Relaxed structures: Ti4RuNi3

In Ti4RuNi3, one Ni atom in 12 (site 2 of 3) was replaced by Co or Pt. All runs used one cell of 32 atoms, in which the atoms and the lattice relaxed.

Ti4RuNi3 (P4/mmm), relaxed in r2SCAN (our DFT code):
{"group": "P4/mmm", "cell": {"a": 4.268, "c": 5.987}, "sites": [["Ni", "1a", 0, 0, 0], ["Ni", "1b", 0, 0, 0.5], ["Ni", "1c", 0.5, 0.5, 0], ["Ru", "1d", 0.5, 0.5, 0.5], ["Ti", "4i", 0, 0.5, 0.2467]]}

Ti4RuNi3 (P4/mmm), relaxed in PBEsol (our DFT code):
{"group": "P4/mmm", "cell": {"a": 4.24, "c": 5.957}, "sites": [["Ni", "1a", 0, 0, 0], ["Ni", "1b", 0, 0, 0.5], ["Ni", "1c", 0.5, 0.5, 0], ["Ru", "1d", 0.5, 0.5, 0.5], ["Ti", "4i", 0, 0.5, 0.247]]}

Ti4RuNi3 (P4/mmm), relaxed in GAM (VASP):
{"group": "P4/mmm", "cell": {"a": 4.296, "c": 6.051}, "sites": [["Ni", "1a", 0, 0, 0], ["Ni", "1b", 0, 0, 0.5], ["Ni", "1c", 0.5, 0.5, 0], ["Ru", "1d", 0.5, 0.5, 0.5], ["Ti", "4i", 0, 0.5, 0.2476]]}

Ti4RuNi3 (P4/mmm), relaxed in HSE06 (our DFT code):
{"group": "P4/mmm", "cell": {"a": 4.284, "c": 5.919}, "sites": [["Ni", "1a", 0, 0, 0], ["Ni", "1b", 0, 0, 0.5], ["Ni", "1c", 0.5, 0.5, 0], ["Ru", "1d", 0.5, 0.5, 0.5], ["Ti", "4i", 0, 0.5, 0.2467]]}

Ti4RuNi3 (P4/mmm), relaxed in HSE12 (our DFT code):
{"group": "P4/mmm", "cell": {"a": 4.281, "c": 5.904}, "sites": [["Ni", "1a", 0, 0, 0], ["Ni", "1b", 0, 0, 0.5], ["Ni", "1c", 0.5, 0.5, 0], ["Ru", "1d", 0.5, 0.5, 0.5], ["Ti", "4i", 0, 0.5, 0.2464]]}

Co substituting for Ni (site 2 of 3) in Ti4RuNi3 (P4/mmm), 1 in 12, spin-polarized, relaxed in r2SCAN (our DFT code) (doubtful):
{"group": "I4/mmm", "cell": {"a": 8.581, "c": 11.887}, "sites": [["Co", "2a", 0, 0, 0], ["Ni", "2b", 0, 0, 0.5], ["Ni", "4c", 0, 0.5, 0], ["Ni", "4d", 0, 0.5, 0.25], ["Ni", "4e", 0, 0, 0.2503], ["Ni", "8f", 0.25, 0.25, 0.25], ["Ru", "8h", 0.249, 0.249, 0.5], ["Ti", "16n", 0, 0.249, 0.1264], ["Ti", "16n", 0, 0.2509, 0.3726]]}

Co substituting for Ni (site 2 of 3) in Ti4RuNi3 (P4/mmm), 1 in 12, spin-polarized, relaxed in PBEsol (our DFT code):
{"group": "I4/mmm", "cell": {"a": 8.459, "c": 11.951}, "sites": [["Co", "2a", 0, 0, 0], ["Ni", "2b", 0, 0, 0.5], ["Ni", "4c", 0, 0.5, 0], ["Ni", "4d", 0, 0.5, 0.25], ["Ni", "4e", 0, 0, 0.2556], ["Ni", "8f", 0.25, 0.25, 0.25], ["Ru", "8h", 0.2496, 0.2496, 0.5], ["Ti", "16n", 0, 0.2472, 0.1258], ["Ti", "16n", 0, 0.2518, 0.3731]]}

Co substituting for Ni (site 2 of 3) in Ti4RuNi3 (P4/mmm), 1 in 12, spin-polarized, relaxed in GAM (VASP):
{"group": "I4/mmm", "cell": {"a": 8.592, "c": 12.086}, "sites": [["Co", "2a", 0, 0, 0], ["Ni", "2b", 0, 0, 0.5], ["Ni", "4c", 0, 0.5, 0], ["Ni", "4d", 0, 0.5, 0.25], ["Ni", "4e", 0, 0, 0.2494], ["Ni", "8f", 0.25, 0.25, 0.25], ["Ru", "8h", 0.2492, 0.2492, 0.5], ["Ti", "16n", 0, 0.2488, 0.1253], ["Ti", "16n", 0, 0.2503, 0.3733]]}

Pt substituting for Ni (site 2 of 3) in Ti4RuNi3 (P4/mmm), 1 in 12, relaxed in r2SCAN (our DFT code):
{"group": "I4/mmm", "cell": {"a": 8.548, "c": 12.058}, "sites": [["Ni", "2b", 0, 0, 0.5], ["Ni", "4c", 0, 0.5, 0], ["Ni", "4d", 0, 0.5, 0.25], ["Ni", "4e", 0, 0, 0.241], ["Ni", "8f", 0.25, 0.25, 0.25], ["Pt", "2a", 0, 0, 0], ["Ru", "8h", 0.2494, 0.2494, 0.5], ["Ti", "16n", 0, 0.2461, 0.374], ["Ti", "16n", 0, 0.2578, 0.1293]]}

Pt substituting for Ni (site 2 of 3) in Ti4RuNi3 (P4/mmm), 1 in 12, relaxed in PBEsol (our DFT code):
{"group": "I4/mmm", "cell": {"a": 8.478, "c": 12.034}, "sites": [["Ni", "2a", 0, 0, 0], ["Ni", "4c", 0, 0.5, 0], ["Ni", "4d", 0, 0.5, 0.25], ["Ni", "4e", 0, 0, 0.2615], ["Ni", "8f", 0.25, 0.25, 0.25], ["Pt", "2b", 0, 0, 0.5], ["Ru", "8h", 0.2496, 0.2496, 0], ["Ti", "16n", 0, 0.2453, 0.126], ["Ti", "16n", 0, 0.2584, 0.371]]}

Pt substituting for Ni (site 2 of 3) in Ti4RuNi3 (P4/mmm), 1 in 12, relaxed in GAM (VASP):
{"group": "I4/mmm", "cell": {"a": 8.612, "c": 12.157}, "sites": [["Ni", "2b", 0, 0, 0.5], ["Ni", "4c", 0, 0.5, 0], ["Ni", "4d", 0, 0.5, 0.25], ["Ni", "4e", 0, 0, 0.2439], ["Ni", "8f", 0.25, 0.25, 0.25], ["Pt", "2a", 0, 0, 0], ["Ru", "8h", 0.2494, 0.2494, 0], ["Ti", "16n", 0, 0.2472, 0.3745], ["Ti", "16n", 0, 0.2568, 0.1289]]}

Pt substituting for Ni (site 2 of 3) in Ti4RuNi3 (P4/mmm), 1 in 12, relaxed in HSE06 (our DFT code):
{"group": "I4/mmm", "cell": {"a": 8.574, "c": 11.929}, "sites": [["Ni", "2b", 0, 0, 0.5], ["Ni", "4c", 0, 0.5, 0], ["Ni", "4d", 0, 0.5, 0.25], ["Ni", "4e", 0, 0, 0.2387], ["Ni", "8f", 0.25, 0.25, 0.25], ["Pt", "2a", 0, 0, 0], ["Ru", "8h", 0.2499, 0.2499, 0], ["Ti", "16n", 0, 0.2457, 0.3746], ["Ti", "16n", 0, 0.2582, 0.1295]]}

Pt substituting for Ni (site 2 of 3) in Ti4RuNi3 (P4/mmm), 1 in 12, relaxed in HSE12 (our DFT code):
{"group": "I4/mmm", "cell": {"a": 8.586, "c": 11.851}, "sites": [["Ni", "2b", 0, 0, 0.5], ["Ni", "4c", 0, 0.5, 0], ["Ni", "4d", 0, 0.5, 0.25], ["Ni", "4e", 0, 0, 0.2395], ["Ni", "8f", 0.25, 0.25, 0.25], ["Pt", "2a", 0, 0, 0], ["Ru", "8h", 0.2494, 0.2494, 0], ["Ti", "16n", 0, 0.2457, 0.3746], ["Ti", "16n", 0, 0.2583, 0.1299]]}
